Relaxed structures: Hg3ZnSTe3

In Hg3ZnSTe3, one Zn atom in 4 was replaced by Li or In. All runs used one cell of 32 atoms, in which the atoms and the lattice relaxed.

Hg3ZnSTe3 (R3m), relaxed in r2SCAN (VASP):
{"group": "R3m", "cell": {"a": 8.906, "c": 10.89}, "sites": [["Hg", "9b", 0.1689, 0.3377, 0.8457], ["S", "3a", 0, 0, 0.2535], ["Te", "9b", 0.0253, 0.5127, 0.2474], ["Zn", "3a", 0, 0, 0.4672]]}

Li substituting for Zn in Hg3ZnSTe3 (R3m), 1 in 4, relaxed in r2SCAN (VASP):
{"group": "R3m", "cell": {"a": 17.752, "c": 10.943}, "sites": [["Hg", "9b", 0.088, 0.1759, 0.157], ["Hg", "9b", 0.1616, 0.0808, 0.8294], ["Hg", "18c", 0.0007, 0.2493, 0.4842], ["Li", "3a", 0, 0, 0.5503], ["S", "3a", 0, 0, 0.7671], ["S", "9b", 0.1676, 0.3352, 0.0751], ["Te", "9b", 0.0763, 0.1525, 0.4136], ["Te", "9b", 0.1778, 0.0889, 0.0887], ["Te", "18c", 0.0116, 0.2546, 0.7499], ["Zn", "9b", 0.0002, 0.5001, 0.5289]]}

Li substituting for Zn in Hg3ZnSTe3 (R3m), 1 in 4, relaxed in PBEsol (VASP):
{"group": "R3m", "cell": {"a": 17.562, "c": 10.867}, "sites": [["Hg", "9b", 0.0874, 0.1747, 0.1568], ["Hg", "9b", 0.1626, 0.0813, 0.8289], ["Hg", "18c", 0.0852, 0.4184, 0.1507], ["Li", "3a", 0, 0, 0.555], ["S", "3a", 0, 0, 0.7714], ["S", "9b", 0.1674, 0.3347, 0.0768], ["Te", "9b", 0.0751, 0.1502, 0.4129], ["Te", "9b", 0.1788, 0.0894, 0.0876], ["Te", "18c", 0.0117, 0.255, 0.7484], ["Zn", "9b", 0.001, 0.5005, 0.5299]]}

In substituting for Zn in Hg3ZnSTe3 (R3m), 1 in 4, relaxed in r2SCAN (VASP):
{"group": "R3m", "cell": {"a": 18.008, "c": 10.895}, "sites": [["Hg", "9b", 0.0847, 0.1694, 0.1474], ["Hg", "9b", 0.167, 0.0835, 0.8247], ["Hg", "18c", 0.0832, 0.4094, 0.1571], ["In", "3a", 0, 0, 0.5244], ["S", "3a", 0, 0, 0.7556], ["S", "9b", 0.0003, 0.5001, 0.7443], ["Te", "9b", 0.0824, 0.1648, 0.4163], ["Te", "9b", 0.1792, 0.0896, 0.0888], ["Te", "18c", 0.0124, 0.2557, 0.7539], ["Zn", "9b", 0.0004, 0.5002, 0.5298]]}

In substituting for Zn in Hg3ZnSTe3 (R3m), 1 in 4, relaxed in PBEsol (VASP):
{"group": "R3m", "cell": {"a": 17.83, "c": 10.814}, "sites": [["Hg", "9b", 0.0849, 0.1697, 0.1486], ["Hg", "9b", 0.166, 0.083, 0.8248], ["Hg", "18c", 0.0831, 0.4093, 0.1574], ["In", "3a", 0, 0, 0.5243], ["S", "3a", 0, 0, 0.7575], ["S", "9b", 0.0003, 0.5002, 0.7457], ["Te", "9b", 0.0828, 0.1655, 0.4151], ["Te", "9b", 0.1794, 0.0897, 0.0877], ["Te", "18c", 0.0125, 0.2557, 0.7529], ["Zn", "9b", 0.0003, 0.5002, 0.5303]]}
